Relaxed structures: K2AgVSe4

Films of K2AgVSe4 with (100) faces were cut to different thicknesses. Each has the bulk's composition, and bare surfaces. The in-plane lattice was held at the bulk's, and all atoms relaxed.

K2AgVSe4 (Fddd), relaxed in r2SCAN:
{"group": "Fddd", "origin": 2, "cell": {"a": 5.986, "b": 13.445, "c": 23.171}, "sites": [["Ag", "8b", 0.125, 0.125, 0.625], ["K", "16g", 0.125, 0.125, 0.3075], ["Se", "32h", 0.0824, 0.2723, 0.4338], ["V", "8a", 0.125, 0.125, 0.125]]}

The (100) surface of K2AgVSe4 (Fddd), 4.4 Å film, spin-polarized, relaxed in r2SCAN:
24
Lattice="13.445 0 0 -6.7225 11.5878 0 0 0 16.3908" pbc="T T F"
V 3.361 5.794 5.903
Se 0.021 1.183 6.023
Se 6.702 10.404 6.023
K 3.356 1.457 6.739
K 3.366 10.131 6.739
Se 8.07 1.347 6.922
Se -1.348 10.241 6.922
Se 1.766 4.533 7.106
Se 4.957 7.055 7.106
Ag -3.361 5.794 7.709
Ag 0 0 8.195
V 6.722 0 8.195
K 6.723 4.194 8.195
K 0 7.394 8.195
Ag 3.361 5.794 8.681
Se -1.766 4.533 9.285
Se 8.488 7.055 9.285
Se 5.375 1.347 9.468
Se 1.348 10.241 9.468
K 10.089 1.457 9.652
K -3.366 10.131 9.652
Se -0.021 1.183 10.368
Se 6.743 10.404 10.368
V -3.361 5.794 10.487

The (100) surface of K2AgVSe4 (Fddd), 4.4 Å film, spin-polarized, relaxed in PBEsol:
24
Lattice="13.1773 0 0 -6.5887 11.4386 0 0 0 16.3908" pbc="T T F"
Se 0.014 1.189 6.036
V 3.294 5.719 5.968
Se 6.574 10.249 6.036
K 3.299 1.407 6.725
K 3.29 10.032 6.725
Se 7.926 1.34 6.921
Se -1.337 10.098 6.921
Se 1.722 4.479 7.156
Se 4.867 6.96 7.156
Ag -3.294 5.719 7.685
Ag 0 0 8.195
V 6.589 0 8.195
K 6.589 4.088 8.195
K 0 7.351 8.195
Ag 3.294 5.719 8.705
Se -1.722 4.479 9.235
Se 8.311 6.96 9.235
Se 5.251 1.34 9.47
Se 1.337 10.098 9.47
K 9.879 1.407 9.666
K -3.29 10.032 9.666
Se -0.014 1.189 10.355
V -3.294 5.719 10.423
Se 6.603 10.249 10.355

The (100) surface of K2AgVSe4 (Fddd), 5.9 Å film, spin-polarized, relaxed in r2SCAN:
32
Lattice="13.445 0 0 -6.7225 11.5878 0 0 0 17.8591" pbc="T T F"
V 3.361 5.794 4.899
Se 1.684 4.735 5.99
Se 5.039 6.853 5.99
Se 7.964 1.357 6.913
Ag -3.361 5.794 6.89
Se -1.241 10.231 6.913
K 2.603 1.6 7.303
K 4.119 9.987 7.303
Ag 3.361 5.794 7.693
Se -0.565 1.103 7.826
Se 7.287 10.485 7.826
V 6.722 0 8.188
K 6.706 4.125 8.278
K 0.016 7.463 8.278
Se -1.837 4.478 8.38
Se 8.559 7.11 8.38
Se 5.198 1.316 9.479
Se 1.525 10.272 9.479
K 10.1 1.669 9.582
K -3.378 9.919 9.582
V -3.361 5.794 9.671
Se 3.926 4.691 10.033
Se 2.797 6.897 10.033
Ag 0 0 10.166
K 0.758 4.193 10.556
K 5.965 7.394 10.556
Se 8.842 4.437 10.946
Se -2.12 7.151 10.946
Ag 6.722 0 10.969
Se 1.677 1.059 11.869
Se 5.045 10.528 11.869
V 0 0 12.96

The (100) surface of K2AgVSe4 (Fddd), 5.9 Å film, spin-polarized, relaxed in PBEsol:
32
Lattice="13.1773 0 0 -6.5887 11.4386 0 0 0 17.8591" pbc="T T F"
V 3.294 5.719 4.941
Se 1.622 4.679 6.037
Se 4.967 6.759 6.037
Ag -3.294 5.719 6.853
Se 7.888 1.278 7.002
Se -1.299 10.161 7.002
K 2.589 1.565 7.392
K 4 9.873 7.392
Ag 3.294 5.719 7.692
Se -0.569 1.112 7.878
Se 7.157 10.326 7.878
K 6.596 4.088 8.167
K -0.007 7.351 8.167
V 6.589 0 8.29
Se -1.834 4.32 8.283
Se 8.423 7.118 8.283
Se 5.129 1.399 9.576
V -3.294 5.719 9.569
Se 1.46 10.04 9.576
K 9.876 1.632 9.692
K -3.287 9.807 9.692
Se 3.863 4.607 9.981
Se 2.726 6.831 9.981
Ag 0 0 10.168
K 0.705 4.154 10.468
K 5.883 7.284 10.468
Se 8.584 4.441 10.857
Se -1.995 6.997 10.857
Ag 6.589 0 11.006
Se 1.672 1.04 11.823
Se 4.916 10.399 11.823
V 0 0 12.918

The (100) surface of K2AgVSe4 (Fddd), 7.3 Å film, spin-polarized, relaxed in r2SCAN:
40
Lattice="13.445 0 0 -6.7225 11.5878 0 0 0 19.3274" pbc="T T F"
Se -0.431 1.101 6.117
Se 7.154 10.487 6.117
Se 7.964 1.411 6.746
V 3.361 5.794 6.697
Se -1.241 10.177 6.746
K 2.887 1.176 6.773
Ag -3.361 5.794 6.774
K 3.836 10.412 6.773
Se 1.903 4.459 7.82
Se 4.82 7.128 7.82
V 6.722 0 7.984
Se -1.947 4.423 8.338
Se 8.67 7.165 8.338
K 6.624 4.149 8.396
K 0.099 7.438 8.396
Ag 0 0 8.463
Se 5.215 1.274 9.252
Se 1.507 10.314 9.252
K 10.084 1.688 9.664
V -3.361 5.794 9.664
Ag 3.361 5.794 9.664
K -3.361 9.9 9.664
Se 1.507 1.274 10.075
Se 5.215 10.314 10.075
Ag 6.722 0 10.864
K 0.099 4.149 10.931
K 6.624 7.438 10.931
Se 8.67 4.423 10.989
Se -1.947 7.165 10.989
V 0 0 11.344
Se 4.82 4.459 11.507
Se 1.903 7.128 11.507
K 3.836 1.176 12.555
Se 12.204 1.411 12.581
Ag -3.361 5.794 12.553
V 3.361 5.794 12.63
Se -5.481 10.177 12.581
K 2.887 10.412 12.555
Se 7.154 1.101 13.211
Se -0.431 10.487 13.211

The (100) surface of K2AgVSe4 (Fddd), 7.3 Å film, spin-polarized, relaxed in PBEsol:
40
Lattice="13.1773 0 0 -6.5887 11.4386 0 0 0 19.3274" pbc="T T F"
Se -0.446 1.11 6.197
Se 7.034 10.328 6.197
K 2.835 1.094 6.738
K 3.754 10.345 6.738
Se 7.799 1.431 6.756
V 3.294 5.719 6.8
Se -1.21 10.007 6.756
Ag -3.294 5.719 6.89
Se 1.836 4.376 7.883
Se 4.752 7.063 7.883
V 6.589 0 7.999
K 6.419 4.045 8.362
Se -1.877 4.353 8.384
Se 8.466 7.086 8.384
K 0.17 7.393 8.362
Ag 0 0 8.508
Se 5.058 1.249 9.25
Se 1.53 10.189 9.25
K 9.883 1.617 9.664
V -3.294 5.719 9.664
Ag 3.294 5.719 9.664
K -3.294 9.822 9.664
Se 1.53 1.249 10.077
Se 5.058 10.189 10.077
Ag 6.589 0 10.82
Se 8.466 4.353 10.943
Se -1.877 7.086 10.943
K 0.17 4.045 10.966
K 6.419 7.393 10.966
V 0 0 11.329
Se 4.752 4.376 11.444
Se 1.836 7.063 11.444
Ag -3.294 5.719 12.438
V 3.294 5.719 12.528
K 3.754 1.094 12.59
Se 11.967 1.431 12.571
Se -5.379 10.007 12.571
K 2.835 10.345 12.59
Se 7.034 1.11 13.131
Se -0.446 10.328 13.131
